Relaxed structures: Rb2Zn3S4

In Rb2Zn3S4, one S atom in 16 was replaced by Se, Sb or Te. All runs used one cell of 36 atoms, in which the atoms and the lattice relaxed.

Rb2Zn3S4 (Ibam), relaxed in HSE06:
{"group": "Ibam", "cell": {"a": 5.803, "b": 11.158, "c": 13.656}, "sites": [["Rb", "8j", 0.2354, 0.3784, 0], ["S", "16k", 0.2206, 0.1333, 0.1523], ["Zn", "4a", 0, 0, 0.25], ["Zn", "8g", 0, 0.2757, 0.25]]}

Rb2Zn3S4 (Ibam), relaxed in PBEsol:
{"group": "Ibam", "cell": {"a": 5.697, "b": 11.029, "c": 13.346}, "sites": [["Rb", "8j", 0.2342, 0.3784, 0], ["S", "16k", 0.2221, 0.1324, 0.1502], ["Zn", "4a", 0, 0, 0.25], ["Zn", "8g", 0, 0.2746, 0.25]]}

Rb2Zn3S4 (started in Ibam), relaxed in r2SCAN+D3(BJ):
{"group": "C2/m", "cell": {"a": 12.403, "b": 13.404, "c": 5.697, "beta": 117.33}, "sites": [["Rb", "4i", 0.1208, 0, 0.8539], ["Rb", "4i", 0.1209, 0.5, 0.3879], ["S", "8j", 0.132, 0.1503, 0.355], ["S", "8j", 0.1321, 0.3498, 0.9091], ["Zn", "4g", 0, 0.25, 0], ["Zn", "8j", 0.2247, 0.25, 0.7247]]}

Se substituting for S in Rb2Zn3S4 (Ibam), 1 in 16, relaxed in HSE06:
36
Lattice="-2.9031 5.5918 6.8491 2.8989 -5.5898 6.8456 11.6374 0.0171 -0.0036" pbc="T T T"
S 1.275 -1.488 2.093
S 7.122 -1.459 2.099
S 4.527 1.494 2.093
S 10.352 1.513 2.085
Zn 2.903 -2.491 3.428
Zn 8.741 -2.484 3.428
Zn 0 0.008 3.421
Zn 5.817 0.015 3.423
Zn 2.903 2.518 3.422
Zn 8.72 2.508 3.421
S 1.278 1.501 4.747
S 4.535 -1.482 4.758
S 10.364 -1.469 4.757
S 7.097 1.498 4.762
Rb 4.432 -4.223 6.848
Rb 10.261 -4.215 6.846
Rb 1.533 -1.391 6.813
Rb 4.303 1.375 6.837
Rb 10.069 1.372 6.825
Rb 1.381 4.265 6.809
Rb 7.351 -1.353 6.866
Rb 7.189 4.245 6.856
S 4.525 -1.474 8.948
S 10.324 -1.498 8.939
Se 1.328 1.449 8.853
S 7.103 1.507 8.943
Zn 2.891 -2.499 10.269
Zn 8.706 -2.508 10.275
Zn 5.816 0.017 10.274
Zn 11.591 -0.023 10.288
Zn 8.732 2.53 10.265
Zn 2.955 2.554 10.301
S 1.257 -1.512 11.617
S 7.089 -1.482 11.605
S 4.567 1.519 11.627
S 10.357 1.511 11.598

Se substituting for S in Rb2Zn3S4 (Ibam), 1 in 16, relaxed in PBEsol:
36
Lattice="-2.8494 5.529 6.6929 2.8456 -5.5255 6.6884 11.4218 0.0164 -0.0032" pbc="T T T"
S 1.261 -1.462 2.017
S 6.997 -1.432 2.017
S 4.433 1.467 2.015
S 10.154 1.486 2.008
Zn 8.578 -2.468 3.347
Zn 0.001 0.008 3.344
Zn 5.709 0.015 3.343
Zn 2.849 2.502 3.344
Zn 8.56 2.493 3.342
Zn 2.85 -2.476 3.354
S 4.442 -1.452 4.682
S 10.161 -1.442 4.676
S 1.264 1.474 4.671
S 6.975 1.472 4.68
Rb 4.363 -4.177 6.69
Rb 10.078 -4.167 6.689
Rb 1.514 -1.378 6.656
Rb 7.221 -1.336 6.707
Rb 4.222 1.361 6.675
Rb 9.873 1.353 6.671
Rb 1.342 4.22 6.656
Rb 7.05 4.198 6.698
Se 1.312 1.424 8.626
S 10.126 -1.469 8.704
S 4.432 -1.447 8.714
S 6.979 1.481 8.708
Zn 2.839 -2.483 10.035
Zn 8.545 -2.491 10.037
Zn 5.708 0.018 10.038
Zn 8.569 2.514 10.031
Zn 11.375 -0.024 10.057
Zn 2.9 2.541 10.069
S 1.244 -1.484 11.383
S 6.968 -1.454 11.366
S 4.475 1.493 11.39
S 10.154 1.483 11.364

Se substituting for S in Rb2Zn3S4 (Ibam), 1 in 16, relaxed in r2SCAN:
36
Lattice="-2.8746 5.5675 6.7919 2.8707 -5.564 6.7873 11.5223 0.0164 -0.0033" pbc="T T T"
S 1.27 -1.474 2.068
S 7.057 -1.445 2.07
S 4.474 1.48 2.066
S 10.244 1.499 2.059
Zn 2.874 -2.484 3.403
Zn 8.654 -2.477 3.397
Zn 0.001 0.008 3.394
Zn 5.76 0.015 3.393
Zn 2.874 2.511 3.393
Zn 8.635 2.501 3.392
S 4.483 -1.465 4.729
S 10.252 -1.455 4.725
S 1.274 1.486 4.718
S 7.035 1.485 4.729
Rb 4.404 -4.213 6.788
Rb 10.171 -4.203 6.787
Rb 1.531 -1.38 6.755
Rb 7.289 -1.339 6.805
Rb 4.255 1.363 6.774
Rb 9.957 1.357 6.77
Rb 7.108 4.233 6.797
Rb 1.352 4.254 6.756
Se 1.32 1.438 8.776
S 4.473 -1.46 8.863
S 10.217 -1.483 8.854
S 7.039 1.493 8.858
Zn 2.864 -2.491 10.183
Zn 8.621 -2.5 10.186
Zn 5.758 0.017 10.186
Zn 11.475 -0.023 10.205
Zn 2.925 2.55 10.216
Zn 8.644 2.523 10.18
S 1.254 -1.497 11.529
S 7.028 -1.467 11.514
S 4.514 1.506 11.536
S 10.244 1.496 11.511

Se substituting for S in Rb2Zn3S4 (Ibam), 1 in 16, relaxed in r2SCAN+D3(BJ):
36
Lattice="-2.8493 5.5243 6.7223 2.8455 -5.5196 6.7168 11.42 0.0157 -0.0032" pbc="T T T"
S 1.265 -1.456 2.026
S 6.999 -1.427 2.027
S 4.428 1.462 2.024
S 10.149 1.48 2.018
Zn 2.848 -2.465 3.369
Zn 8.576 -2.458 3.36
Zn 0.001 0.009 3.359
Zn 5.708 0.015 3.357
Zn 2.849 2.492 3.358
Zn 8.56 2.482 3.357
S 4.437 -1.446 4.701
S 10.155 -1.438 4.695
S 1.269 1.468 4.691
S 6.978 1.467 4.699
Rb 4.373 -4.184 6.717
Rb 10.087 -4.173 6.716
Rb 1.525 -1.368 6.685
Rb 7.229 -1.324 6.733
Rb 9.863 1.341 6.703
Rb 4.214 1.351 6.703
Rb 1.332 4.226 6.689
Rb 7.039 4.204 6.727
S 10.122 -1.464 8.742
Se 1.313 1.421 8.669
S 6.982 1.476 8.746
S 4.428 -1.442 8.75
Zn 2.84 -2.471 10.078
Zn 8.545 -2.479 10.079
Zn 5.706 0.018 10.08
Zn 11.373 -0.023 10.102
Zn 2.897 2.532 10.113
Zn 8.567 2.504 10.075
S 1.249 -1.478 11.431
S 6.972 -1.448 11.414
S 4.468 1.488 11.437
S 10.146 1.478 11.414

Sb substituting for S in Rb2Zn3S4 (Ibam), 1 in 16, spin-polarized, relaxed in HSE06:
36
Lattice="-2.9088 5.6451 6.9463 2.833 -5.5554 6.8394 11.6802 0.1011 -0.0647" pbc="T T T"
S 10.4 1.635 2.048
S 7.151 -1.295 2.083
S 4.48 1.552 2.127
S 1.325 -1.528 2.15
Zn 8.758 -2.371 3.387
Zn 0.022 0.034 3.435
Zn 5.806 0.105 3.44
Zn 8.732 2.6 3.383
Zn 2.955 -2.596 3.498
Zn 2.879 2.601 3.469
S 10.393 -1.349 4.693
S 4.527 -1.396 4.807
S 1.247 1.565 4.774
S 7.126 1.584 4.761
Rb 1.529 -1.44 6.67
Rb 10.233 -4.095 6.816
Rb 4.421 1.474 6.817
Rb 10.018 1.458 6.768
Rb 1.425 4.396 6.831
Rb 4.4 -4.174 6.865
Rb 7.301 -1.278 6.898
Rb 7.229 4.369 6.91
S 10.188 -1.418 8.93
Sb 1.472 1.292 8.858
S 4.457 -1.34 9.013
S 7.091 1.651 9.003
Zn 2.798 -2.406 10.288
Zn 8.61 -2.418 10.298
Zn 11.379 0.089 10.277
Zn 5.773 0.162 10.324
Zn 8.736 2.68 10.312
Zn 2.974 2.787 10.382
S 1.139 -1.435 11.631
S 7.023 -1.371 11.644
S 10.295 1.615 11.686
S 4.584 1.696 11.703

Sb substituting for S in Rb2Zn3S4 (Ibam), 1 in 16, spin-polarized, relaxed in PBEsol:
36
Lattice="-2.8531 5.5782 6.7803 2.7858 -5.4853 6.6754 11.4695 0.0991 -0.0571" pbc="T T T"
S 7.029 -1.275 1.995
S 4.387 1.522 2.049
S 10.219 1.61 1.979
S 1.311 -1.493 2.079
Zn 8.595 -2.354 3.304
Zn 8.582 2.584 3.303
Zn 2.923 -2.596 3.388
Zn 0.024 0.036 3.361
Zn 5.701 0.097 3.358
Zn 2.829 2.584 3.393
S 10.188 -1.319 4.616
S 4.433 -1.364 4.722
S 1.234 1.542 4.709
S 7.014 1.555 4.67
Rb 1.51 -1.427 6.493
Rb 9.835 1.446 6.636
Rb 4.354 1.464 6.645
Rb 4.328 -4.117 6.693
Rb 10.054 -4.047 6.656
Rb 7.178 -1.254 6.727
Rb 1.386 4.34 6.693
Rb 7.096 4.321 6.754
Sb 1.473 1.249 8.631
S 10.007 -1.391 8.685
S 4.37 -1.305 8.772
S 6.979 1.622 8.762
Zn 2.756 -2.379 10.049
Zn 8.46 -2.399 10.048
Zn 11.175 0.096 10.034
Zn 5.671 0.165 10.08
Zn 8.581 2.664 10.075
Zn 2.916 2.761 10.134
S 1.133 -1.396 11.386
S 6.913 -1.338 11.395
S 10.098 1.584 11.443
S 4.496 1.671 11.457

Sb substituting for S in Rb2Zn3S4 (Ibam), 1 in 16, spin-polarized, relaxed in r2SCAN:
36
Lattice="-2.8759 5.618 6.8836 2.8121 -5.5317 6.7848 11.5674 0.099 -0.0545" pbc="T T T"
S 10.303 1.617 2.033
S 1.321 -1.513 2.13
S 7.093 -1.287 2.057
S 4.437 1.536 2.1
Zn 8.672 -2.37 3.362
Zn 0.024 0.031 3.412
Zn 5.755 0.101 3.413
Zn 2.858 2.589 3.44
Zn 8.656 2.591 3.359
Zn 2.939 -2.593 3.465
S 10.28 -1.339 4.673
S 1.249 1.547 4.75
S 7.071 1.57 4.728
S 4.476 -1.374 4.781
Rb 1.522 -1.44 6.618
Rb 9.912 1.447 6.732
Rb 4.37 -4.162 6.802
Rb 10.142 -4.091 6.765
Rb 7.25 -1.262 6.836
Rb 4.388 1.466 6.753
Rb 1.389 4.38 6.783
Rb 7.153 4.354 6.861
Sb 1.467 1.286 8.783
S 10.102 -1.409 8.851
S 4.419 -1.336 8.93
S 7.04 1.629 8.923
Zn 2.786 -2.404 10.209
Zn 8.539 -2.412 10.213
Zn 11.281 0.091 10.199
Zn 5.723 0.156 10.239
Zn 8.658 2.667 10.235
Zn 2.943 2.778 10.292
S 1.148 -1.421 11.547
S 6.974 -1.359 11.557
S 10.19 1.593 11.607
S 4.532 1.677 11.61

Sb substituting for S in Rb2Zn3S4 (Ibam), 1 in 16, spin-polarized, relaxed in r2SCAN+D3(BJ):
36
Lattice="-2.8483 5.5724 6.8097 2.7847 -5.4868 6.7118 11.4594 0.1001 -0.0543" pbc="T T T"
S 7.029 -1.271 2.009
S 10.208 1.597 1.991
S 1.318 -1.497 2.088
S 4.388 1.52 2.052
Zn 8.588 -2.352 3.322
Zn 8.581 2.57 3.321
Zn 2.913 -2.578 3.431
Zn 0.03 0.03 3.377
Zn 5.699 0.102 3.372
Zn 2.832 2.57 3.403
S 10.174 -1.319 4.64
S 1.247 1.529 4.723
S 7.013 1.553 4.691
S 4.423 -1.348 4.751
Rb 1.504 -1.433 6.555
Rb 4.335 -4.133 6.723
Rb 10.05 -4.063 6.688
Rb 9.816 1.433 6.67
Rb 4.348 1.457 6.677
Rb 1.366 4.345 6.72
Rb 7.188 -1.241 6.756
Rb 7.081 4.322 6.788
S 10.008 -1.39 8.731
Sb 1.462 1.267 8.677
S 4.369 -1.318 8.811
S 6.981 1.609 8.805
Zn 2.761 -2.384 10.103
Zn 8.46 -2.39 10.098
Zn 11.176 0.092 10.093
Zn 5.665 0.156 10.125
Zn 8.577 2.649 10.125
Zn 2.909 2.765 10.187
S 1.144 -1.405 11.448
S 6.916 -1.337 11.449
S 10.084 1.573 11.504
S 4.48 1.66 11.504

Te substituting for S in Rb2Zn3S4 (Ibam), 1 in 16, relaxed in HSE06:
36
Lattice="-2.9181 5.6241 6.9062 2.8853 -5.6041 6.8756 11.6936 0.0446 -0.028" pbc="T T T"
S 1.259 -1.486 2.119
S 7.179 -1.408 2.125
S 4.527 1.508 2.117
S 10.39 1.562 2.08
Zn 8.8 -2.451 3.439
Zn -0.008 0.026 3.438
Zn 5.837 0.041 3.436
Zn 2.9 2.55 3.44
Zn 8.744 2.527 3.424
Zn 2.902 -2.469 3.454
S 1.268 1.527 4.748
S 4.551 -1.467 4.782
S 10.426 -1.437 4.759
S 7.121 1.522 4.78
Rb 1.53 -1.462 6.769
Rb 4.392 1.414 6.832
Rb 10.047 1.397 6.811
Rb 1.383 4.351 6.777
Rb 4.423 -4.227 6.891
Rb 10.288 -4.198 6.875
Rb 7.358 -1.349 6.931
Rb 7.219 4.296 6.904
Te 1.386 1.404 8.822
S 10.304 -1.503 8.991
S 4.516 -1.443 9.022
S 7.12 1.554 9.007
Zn 2.859 -2.486 10.32
Zn 8.695 -2.508 10.33
Zn 5.825 0.058 10.334
Zn 8.763 2.585 10.313
Zn 11.555 -0.047 10.362
Zn 3.024 2.65 10.418
S 10.39 1.555 11.641
S 1.206 -1.543 11.697
S 7.087 -1.465 11.657
S 4.628 1.585 11.722

Te substituting for S in Rb2Zn3S4 (Ibam), 1 in 16, relaxed in PBEsol:
36
Lattice="-2.8627 5.5597 6.7489 2.8329 -5.5362 6.717 11.48 0.0459 -0.0252" pbc="T T T"
S 1.248 -1.46 2.044
S 7.05 -1.382 2.036
S 4.432 1.482 2.034
S 10.2 1.538 2.004
Zn 8.589 2.511 3.345
Zn 2.852 -2.457 3.38
Zn 8.635 -2.43 3.354
Zn -0.004 0.027 3.36
Zn 5.728 0.041 3.352
Zn 2.847 2.534 3.36
S 4.458 -1.43 4.706
S 10.222 -1.406 4.676
S 1.257 1.501 4.676
S 7.002 1.495 4.691
Rb 1.511 -1.445 6.609
Rb 1.35 4.301 6.632
Rb 4.353 -4.176 6.727
Rb 10.112 -4.147 6.717
Rb 4.317 1.403 6.664
Rb 9.854 1.375 6.668
Rb 7.083 4.252 6.746
Rb 7.23 -1.324 6.768
Te 1.378 1.375 8.613
S 10.114 -1.47 8.753
S 4.419 -1.407 8.788
S 6.999 1.53 8.77
Zn 2.808 -2.464 10.088
Zn 8.537 -2.487 10.086
Zn 11.343 -0.048 10.137
Zn 5.716 0.064 10.096
Zn 8.602 2.571 10.079
Zn 2.972 2.641 10.192
S 6.969 -1.432 11.413
S 10.187 1.528 11.409
S 1.193 -1.519 11.468
S 4.543 1.564 11.488

Te substituting for S in Rb2Zn3S4 (Ibam), 1 in 16, relaxed in r2SCAN:
36
Lattice="-2.8874 5.5989 6.848 2.8589 -5.5776 6.8182 11.5815 0.0458 -0.0243" pbc="T T T"
S 1.254 -1.472 2.095
S 7.114 -1.394 2.092
S 4.477 1.495 2.087
S 10.291 1.551 2.057
Zn 2.874 -2.463 3.43
Zn 8.713 -2.442 3.407
Zn -0.006 0.027 3.411
Zn 5.781 0.042 3.404
Zn 2.874 2.542 3.41
Zn 8.666 2.52 3.396
S 10.313 -1.42 4.728
S 1.268 1.512 4.722
S 7.064 1.507 4.743
S 4.5 -1.445 4.755
Rb 1.528 -1.453 6.711
Rb 1.358 4.34 6.731
Rb 4.397 -4.213 6.827
Rb 10.206 -4.186 6.816
Rb 4.353 1.404 6.765
Rb 9.935 1.379 6.766
Rb 7.141 4.286 6.847
Rb 7.303 -1.328 6.868
Te 1.382 1.391 8.757
S 10.206 -1.486 8.908
S 4.467 -1.428 8.939
S 7.061 1.541 8.923
Zn 2.836 -2.477 10.239
Zn 8.615 -2.498 10.24
Zn 5.769 0.06 10.247
Zn 8.679 2.58 10.23
Zn 11.445 -0.048 10.288
Zn 2.998 2.65 10.338
S 1.204 -1.532 11.615
S 7.031 -1.447 11.566
S 10.278 1.539 11.56
S 4.582 1.575 11.635

Te substituting for S in Rb2Zn3S4 (Ibam), 1 in 16, relaxed in r2SCAN+D3(BJ):
36
Lattice="-2.8624 5.5563 6.7768 2.8337 -5.5309 6.7437 11.4772 0.0439 -0.0245" pbc="T T T"
S 7.053 -1.377 2.045
S 4.429 1.478 2.042
S 10.195 1.531 2.014
S 1.251 -1.454 2.053
Zn 2.849 -2.445 3.397
Zn 8.633 -2.423 3.366
Zn -0.004 0.028 3.376
Zn 5.726 0.043 3.365
Zn 2.848 2.523 3.373
Zn 8.59 2.499 3.358
S 4.452 -1.422 4.728
S 10.212 -1.403 4.696
S 1.264 1.494 4.695
S 7.006 1.49 4.709
Rb 1.521 -1.439 6.641
Rb 4.366 -4.186 6.748
Rb 10.122 -4.157 6.739
Rb 4.313 1.392 6.692
Rb 9.839 1.363 6.703
Rb 1.337 4.312 6.669
Rb 7.241 -1.31 6.787
Rb 7.068 4.258 6.772
Te 1.375 1.377 8.655
S 10.112 -1.466 8.788
S 4.419 -1.408 8.82
S 7.002 1.525 8.806
Zn 2.812 -2.453 10.13
Zn 8.538 -2.475 10.126
Zn 5.714 0.062 10.135
Zn 8.599 2.561 10.121
Zn 11.339 -0.047 10.182
Zn 2.966 2.636 10.234
S 1.2 -1.512 11.514
S 6.975 -1.425 11.459
S 10.174 1.519 11.46
S 4.533 1.559 11.531
